Relaxed structures: TaWMo

Biaxial strain was applied to TaWMo in the (001) plane. Positive strain is tensile. Indices refer to the conventional cell of the ordered crystal (Fmm2). The atoms and the rest of the lattice relaxed, so that the only stress is the imposed one.

TaWMo (Fmm2), -3% biaxial strain in the (001) plane, relaxed in PBE (VASP):
{"group": "Fmm2", "cell": {"a": 3.115, "b": 4.451, "c": 13.947}, "sites": [["Mo", "4a", 0, 0, 0.3355], ["Ta", "4a", 0, 0, 0.667], ["W", "4a", 0, 0, 0.9975]]}

TaWMo (Fmm2), -1.5% biaxial strain in the (001) plane, relaxed in PBE (VASP):
{"group": "Fmm2", "cell": {"a": 3.163, "b": 4.519, "c": 13.744}, "sites": [["Mo", "4a", 0, 0, 0.6644], ["Ta", "4a", 0, 0, 0.333], ["W", "4a", 0, 0, 0.0026]]}

TaWMo (Fmm2), +1.5% biaxial strain in the (001) plane, relaxed in PBE (VASP):
{"group": "Fmm2", "cell": {"a": 3.259, "b": 4.657, "c": 13.368}, "sites": [["Mo", "4a", 0, 0, 0.3357], ["Ta", "4a", 0, 0, 0.6671], ["W", "4a", 0, 0, 0.9972]]}

TaWMo (Fmm2), +3% biaxial strain in the (001) plane, relaxed in PBE (VASP):
{"group": "Fmm2", "cell": {"a": 3.308, "b": 4.726, "c": 13.185}, "sites": [["Mo", "4a", 0, 0, 0.6642], ["Ta", "4a", 0, 0, 0.333], ["W", "4a", 0, 0, 0.0029]]}

TaWMo (Fmm2), +3% biaxial strain in the (001) plane, other dimensions held, relaxed in PBE (VASP):
{"group": "Fmm2", "cell": {"a": 3.308, "b": 4.726, "c": 13.551}, "sites": [["Mo", "4a", 0, 0, 0.6639], ["Ta", "4a", 0, 0, 0.3331], ["W", "4a", 0, 0, 0.0029]]}
